Relaxed structures: SrV2O6

In SrV2O6, every V atom was replaced by P or As. Each began in the structure of SrV2O6, and the atoms and the lattice relaxed within its symmetry.

SrV2O6 (C2/m), relaxed in r2SCAN+D3(BJ)-ATM:
{"group": "C2/m", "cell": {"a": 9.229, "b": 3.629, "c": 7.361, "beta": 109.64}, "sites": [["O", "4i", 0.02, 0, 0.6772], ["O", "4i", 0.1839, 0.5, 0.151], ["O", "4i", 0.1961, 0.5, 0.5633], ["Sr", "2a", 0, 0, 0], ["V", "4i", 0.183, 0, 0.6285]]}

SrP2O6 (C2/m), unstable to distortion according to a learned potential, relaxed in PBEsol:
{"group": "C2/m", "cell": {"a": 8.469, "b": 3.603, "c": 7.1, "beta": 113.17}, "sites": [["O", "4i", 0.0025, 0, 0.6523], ["O", "4i", 0.1938, 0.5, 0.5442], ["O", "4i", 0.1971, 0.5, 0.187], ["P", "4i", 0.1688, 0, 0.5869], ["Sr", "2a", 0, 0, 0]]}

SrP2O6 (C2/m), unstable to distortion according to a learned potential, relaxed in r2SCAN+D3(BJ)-ATM:
{"group": "C2/m", "cell": {"a": 8.409, "b": 3.581, "c": 7.076, "beta": 112.17}, "sites": [["O", "4i", 0.0002, 0, 0.6508], ["O", "4i", 0.1925, 0.5, 0.5436], ["O", "4i", 0.2009, 0.5, 0.1889], ["P", "4i", 0.168, 0, 0.5871], ["Sr", "2a", 0, 0, 0]]}

SrAs2O6 (C2/m), unstable to distortion according to a learned potential, relaxed in r2SCAN:
{"group": "C2/m", "cell": {"a": 9.135, "b": 3.802, "c": 7.369, "beta": 115.66}, "sites": [["As", "4i", 0.1712, 0, 0.5904], ["O", "4i", 0.0055, 0, 0.6602], ["O", "4i", 0.185, 0.5, 0.1691], ["O", "4i", 0.1966, 0.5, 0.5499], ["Sr", "2a", 0, 0, 0]]}

SrAs2O6 (C2/m), unstable to distortion according to a learned potential, relaxed in PBEsol:
{"group": "C2/m", "cell": {"a": 9.199, "b": 3.823, "c": 7.368, "beta": 116.54}, "sites": [["As", "4i", 0.1719, 0, 0.5908], ["O", "4i", 0.0076, 0, 0.6626], ["O", "4i", 0.1815, 0.5, 0.1654], ["O", "4i", 0.1983, 0.5, 0.5516], ["Sr", "2a", 0, 0, 0]]}

SrAs2O6 (C2/m), unstable to distortion according to a learned potential, relaxed in r2SCAN+D3(BJ)-ATM:
{"group": "C2/m", "cell": {"a": 9.104, "b": 3.79, "c": 7.34, "beta": 115.43}, "sites": [["As", "4i", 0.1711, 0, 0.5911], ["O", "4i", 0.0048, 0, 0.6603], ["O", "4i", 0.1855, 0.5, 0.1681], ["O", "4i", 0.1959, 0.5, 0.5498], ["Sr", "2a", 0, 0, 0]]}

SrAs2O6 (C2/m), held on the lattice of SrV2O6, relaxed in r2SCAN:
{"group": "C2/m", "cell": {"a": 9.294, "b": 3.635, "c": 7.396, "beta": 109.42}, "sites": [["As", "4i", 0.1648, 0, 0.5969], ["O", "4i", 0.0047, 0, 0.3436], ["O", "4i", 0.1919, 0.5, 0.5459], ["O", "4i", 0.207, 0.5, 0.1758], ["Sr", "2a", 0, 0, 0]]}

SrAs2O6 (C2/m), held on the lattice of SrV2O6, relaxed in PBEsol:
{"group": "C2/m", "cell": {"a": 9.265, "b": 3.629, "c": 7.345, "beta": 110.31}, "sites": [["As", "4i", 0.1661, 0, 0.5989], ["O", "4i", 0.0039, 0, 0.3412], ["O", "4i", 0.1924, 0.5, 0.5469], ["O", "4i", 0.2022, 0.5, 0.1698], ["Sr", "2a", 0, 0, 0]]}

SrAs2O6 (C2/m), held on the lattice of SrV2O6, relaxed in r2SCAN+D3(BJ)-ATM:
{"group": "C2/m", "cell": {"a": 9.228, "b": 3.628, "c": 7.361, "beta": 109.62}, "sites": [["As", "4i", 0.1652, 0, 0.5972], ["O", "4i", 0.0051, 0, 0.3433], ["O", "4i", 0.1916, 0.5, 0.5463], ["O", "4i", 0.2058, 0.5, 0.174], ["Sr", "2a", 0, 0, 0]]}
